Relaxed structures: Pb2CdS3

In Pb2CdS3, every Cd atom was replaced by Mg or Ca. Each began in the structure of Pb2CdS3, and the atoms and the lattice relaxed within its symmetry.

Pb2CdS3 (P-3m1), relaxed in r2SCAN (our DFT code):
{"group": "P-3m1", "cell": {"a": 4.098, "c": 10.061}, "sites": [["Cd", "1a", 0, 0, 0], ["Pb", "2d", "1/3", "2/3", 0.3236], ["S", "1b", 0, 0, 0.5], ["S", "2d", "1/3", "2/3", 0.8555]]}

Pb2CdS3 (P-3m1), relaxed in LDA (Quantum ESPRESSO):
{"group": "P-3m1", "cell": {"a": 4.017, "c": 9.808}, "sites": [["Cd", "1a", 0, 0, 0], ["Pb", "2d", "1/3", "2/3", 0.3234], ["S", "1b", 0, 0, 0.5], ["S", "2d", "1/3", "2/3", 0.8563]]}

Pb2MgS3 (P-3m1), relaxed in r2SCAN (our DFT code):
{"group": "P-3m1", "cell": {"a": 4.022, "c": 10.104}, "sites": [["Mg", "1a", 0, 0, 0], ["Pb", "2d", "1/3", "2/3", 0.321], ["S", "1b", 0, 0, 0.5], ["S", "2d", "1/3", "2/3", 0.8635]]}

Pb2MgS3 (P-3m1), relaxed in LDA (Quantum ESPRESSO):
{"group": "P-3m1", "cell": {"a": 3.95, "c": 9.871}, "sites": [["Mg", "1a", 0, 0, 0], ["Pb", "2d", "1/3", "2/3", 0.3212], ["S", "1b", 0, 0, 0.5], ["S", "2d", "1/3", "2/3", 0.8636]]}

Pb2MgS3 (P-3m1), held on the lattice of Pb2CdS3, relaxed in r2SCAN (our DFT code):
{"group": "P-3m1", "cell": {"a": 4.098, "c": 10.061}, "sites": [["Mg", "1a", 0, 0, 0], ["Pb", "2d", "1/3", "2/3", 0.3214], ["S", "1b", 0, 0, 0.5], ["S", "2d", "1/3", "2/3", 0.8628]]}

Pb2MgS3 (P-3m1), held on the lattice of Pb2CdS3, relaxed in PBEsol (VASP):
{"group": "P-3m1", "cell": {"a": 4.06, "c": 9.916}, "sites": [["Mg", "1a", 0, 0, 0], ["Pb", "2d", "1/3", "2/3", 0.3215], ["S", "1b", 0, 0, 0.5], ["S", "2d", "1/3", "2/3", 0.8629]]}

Pb2MgS3 (P-3m1), held on the lattice of Pb2CdS3, relaxed in LDA (Quantum ESPRESSO):
{"group": "P-3m1", "cell": {"a": 4.017, "c": 9.808}, "sites": [["Mg", "1a", 0, 0, 0], ["Pb", "2d", "1/3", "2/3", 0.3214], ["S", "1b", 0, 0, 0.5], ["S", "2d", "1/3", "2/3", 0.8631]]}
